Relaxed structures: MoSSe

Sheets with different numbers of (010) layers were taken from layered MoSSe, stacked as in the bulk. Indices refer to the conventional cell of the ordered crystal (Pmmn). On the hexagonal axes of the simpler crystal in which S and Se aren't told apart, (010) is of the type {0001}. Each sheet stands free in vacuum, and its atoms and in-plane lattice relaxed.

MoSSe (Pmmn), relaxed in HSE06+D3 (VASP):
{"group": "Pmmn", "origin": 2, "cell": {"a": 3.198, "b": 12.848, "c": 5.532}, "sites": [["Mo", "2a", 0.25, 0.25, 0.5818], ["Mo", "2b", 0.25, 0.75, 0.9295], ["S", "4e", 0.25, 0.1305, 0.9101], ["Se", "4e", 0.25, 0.6202, 0.5913]]}

MoSSe (Pmmn), relaxed in rVV10 (our DFT code):
{"group": "Pmmn", "origin": 2, "cell": {"a": 3.285, "b": 12.859, "c": 5.685}, "sites": [["Mo", "2a", 0.25, 0.25, 0.5817], ["Mo", "2b", 0.25, 0.75, 0.9315], ["S", "4e", 0.25, 0.1282, 0.9092], ["Se", "4e", 0.25, 0.6178, 0.5927]]}

MoSSe (Pmmn), relaxed in r2SCAN+D3(BJ) (our DFT code):
{"group": "Pmmn", "origin": 2, "cell": {"a": 3.234, "b": 12.761, "c": 5.598}, "sites": [["Mo", "2a", 0.25, 0.25, 0.5829], ["Mo", "2b", 0.25, 0.75, 0.9294], ["S", "4e", 0.25, 0.1291, 0.9108], ["Se", "4e", 0.25, 0.6193, 0.5909]]}

MoSSe (Pmmn), relaxed in r2SCAN+D3(BJ)-ATM (our DFT code):
{"group": "Pmmn", "origin": 2, "cell": {"a": 3.239, "b": 12.906, "c": 5.606}, "sites": [["Mo", "2a", 0.25, 0.25, 0.5827], ["Mo", "2b", 0.25, 0.75, 0.9296], ["S", "4e", 0.25, 0.1305, 0.9105], ["Se", "4e", 0.25, 0.6207, 0.591]]}

A sheet of MoSSe (Pmmn), 1 layer, relaxed in HSE06+D3 (VASP):
6
Lattice="5.5348 0 0 0 3.2005 0 0 0 16.3988" pbc="T T F"
Se 3.277 1.6 6.527
S 0.505 0 6.665
Mo 2.323 0 8.199
Mo 5.149 1.6 8.199
S 0.505 0 9.733
Se 3.277 1.6 9.872

A sheet of MoSSe (Pmmn), 1 layer, relaxed in rVV10 (our DFT code):
6
Lattice="5.6769 0 0 0 3.2817 0 0 0 16.3988" pbc="T T F"
Se 3.362 1.641 6.495
S 0.517 0 6.637
Mo 2.378 0 8.199
Mo 5.285 1.641 8.199
S 0.517 0 9.761
Se 3.362 1.641 9.904

A sheet of MoSSe (Pmmn), 1 layer, relaxed in r2SCAN+D3(BJ) (our DFT code):
6
Lattice="5.6015 0 0 0 3.2372 0 0 0 16.3988" pbc="T T F"
Se 3.317 1.619 6.526
S 0.511 0 6.66
Mo 2.348 0 8.199
Mo 5.213 1.619 8.199
S 0.511 0 9.739
Se 3.317 1.619 9.873

A sheet of MoSSe (Pmmn), 1 layer, relaxed in r2SCAN+D3(BJ)-ATM (our DFT code):
6
Lattice="5.603 0 0 0 3.2382 0 0 0 16.3988" pbc="T T F"
Se 3.318 1.619 6.527
S 0.511 0 6.66
Mo 2.349 0 8.199
Mo 5.214 1.619 8.199
S 0.511 0 9.739
Se 3.318 1.619 9.872

A sheet of MoSSe (Pmmn), 2 layers, relaxed in HSE06+D3 (VASP):
12
Lattice="5.5331 0 0 0 3.1991 0 0 0 22.8283" pbc="T T F"
Se 3.271 1.6 6.514
S 0.501 0 6.651
Mo 2.317 0 8.186
Mo 5.144 1.6 8.184
S 0.499 0 9.72
Se 3.274 1.6 9.854
Se 2.259 0 12.974
S 5.034 1.6 13.108
Mo 0.389 0 14.644
Mo 3.216 1.6 14.643
S 5.032 1.6 16.178
Se 2.262 0 16.315

A sheet of MoSSe (Pmmn), 2 layers, relaxed in rVV10 (our DFT code):
12
Lattice="5.6805 0 0 0 3.2831 0 0 0 22.8283" pbc="T T F"
Se 3.363 1.642 6.488
S 0.516 0 6.63
Mo 2.377 0 8.192
Mo 5.288 1.642 8.191
S 0.514 0 9.758
Se 3.366 1.642 9.893
Se 2.315 0 12.935
S 5.166 1.642 13.07
Mo 0.392 0 14.637
Mo 3.304 1.642 14.636
S 5.164 1.642 16.198
Se 2.318 0 16.34

A sheet of MoSSe (Pmmn), 2 layers, relaxed in r2SCAN+D3(BJ) (our DFT code):
12
Lattice="5.6 0 0 0 3.2359 0 0 0 22.8283" pbc="T T F"
Se 3.312 1.618 6.543
S 0.507 0 6.676
Mo 2.343 0 8.216
Mo 5.209 1.618 8.215
S 0.505 0 9.759
Se 3.314 1.618 9.885
Se 2.286 0 12.943
S 5.095 1.618 13.07
Mo 0.391 0 14.613
Mo 3.258 1.618 14.612
S 5.093 1.618 16.152
Se 2.288 0 16.285

A sheet of MoSSe (Pmmn), 2 layers, relaxed in r2SCAN+D3(BJ)-ATM (our DFT code):
12
Lattice="5.6045 0 0 0 3.2386 0 0 0 22.8283" pbc="T T F"
Se 3.312 1.619 6.514
S 0.505 0 6.647
Mo 2.342 0 8.186
Mo 5.21 1.619 8.185
S 0.503 0 9.728
Se 3.314 1.619 9.856
Se 2.29 0 12.973
S 5.102 1.619 13.1
Mo 0.394 0 14.643
Mo 3.263 1.619 14.642
S 5.1 1.619 16.182
Se 2.293 0 16.314

A sheet of MoSSe (Pmmn), 4 layers, relaxed in HSE06+D3 (VASP):
24
Lattice="5.5325 0 0 0 3.1984 0 0 0 35.6872" pbc="T T F"
Se 3.272 1.599 6.53
S 0.502 0 6.667
Mo 2.317 0 8.202
Mo 5.144 1.599 8.201
S 0.5 0 9.737
Se 3.274 1.599 9.87
Se 2.261 0 12.97
S 5.035 1.599 13.103
Mo 0.389 0 14.637
Mo 3.219 1.599 14.637
S 5.035 1.599 16.172
Se 2.261 0 16.304
Se 3.272 1.599 19.383
S 0.498 0 19.515
Mo 2.314 0 21.05
Mo 5.143 1.599 21.05
S 0.498 0 22.585
Se 3.272 1.599 22.717
Se 2.258 0 25.817
S 5.033 1.599 25.951
Mo 0.388 0 27.486
Mo 3.215 1.599 27.485
S 5.031 1.599 29.02
Se 2.261 0 29.157

A sheet of MoSSe (Pmmn), 4 layers, relaxed in rVV10 (our DFT code):
24
Lattice="5.6824 0 0 0 3.2838 0 0 0 35.6872" pbc="T T F"
Se 3.366 1.642 6.487
S 0.518 0 6.629
Mo 2.379 0 8.19
Mo 5.292 1.642 8.19
S 0.516 0 9.756
Se 3.368 1.642 9.891
Se 2.314 0 12.927
S 5.166 1.642 13.061
Mo 0.389 0 14.627
Mo 3.305 1.642 14.627
S 5.166 1.642 16.193
Se 2.314 0 16.327
Se 3.368 1.642 19.36
S 0.516 0 19.494
Mo 2.378 0 21.06
Mo 5.293 1.642 21.06
S 0.516 0 22.626
Se 3.368 1.642 22.76
Se 2.314 0 25.796
S 5.166 1.642 25.931
Mo 0.391 0 27.498
Mo 3.303 1.642 27.497
S 5.164 1.642 29.059
Se 2.317 0 29.2

A sheet of MoSSe (Pmmn), 4 layers, relaxed in r2SCAN+D3(BJ) (our DFT code):
24
Lattice="5.5988 0 0 0 3.2349 0 0 0 35.6872" pbc="T T F"
Se 3.31 1.617 6.575
S 0.505 0 6.708
Mo 2.341 0 8.248
Mo 5.206 1.617 8.248
S 0.503 0 9.791
Se 3.312 1.617 9.918
Se 2.291 0 12.977
S 5.1 1.617 13.103
Mo 0.396 0 14.646
Mo 3.264 1.617 14.646
S 5.1 1.617 16.188
Se 2.291 0 16.314
Se 3.308 1.617 19.373
S 0.499 0 19.499
Mo 2.335 0 21.042
Mo 5.203 1.617 21.042
S 0.499 0 22.584
Se 3.307 1.617 22.71
Se 2.286 0 25.77
S 5.095 1.617 25.896
Mo 0.393 0 27.44
Mo 3.258 1.617 27.439
S 5.093 1.617 28.979
Se 2.289 0 29.112

A sheet of MoSSe (Pmmn), 4 layers, relaxed in r2SCAN+D3(BJ)-ATM (our DFT code):
24
Lattice="5.6056 0 0 0 3.2389 0 0 0 35.6872" pbc="T T F"
Se 3.314 1.619 6.503
S 0.506 0 6.636
Mo 2.343 0 8.175
Mo 5.212 1.619 8.174
S 0.504 0 9.717
Se 3.316 1.619 9.844
Se 2.293 0 12.955
S 5.105 1.619 13.082
Mo 0.396 0 14.624
Mo 3.267 1.619 14.624
S 5.105 1.619 16.166
Se 2.293 0 16.292
Se 3.312 1.619 19.395
S 0.501 0 19.521
Mo 2.338 0 21.063
Mo 5.21 1.619 21.063
S 0.5 0 22.605
Se 3.312 1.619 22.732
Se 2.29 0 25.843
S 5.102 1.619 25.97
Mo 0.393 0 27.513
Mo 3.263 1.619 27.512
S 5.1 1.619 29.052
Se 2.292 0 29.184
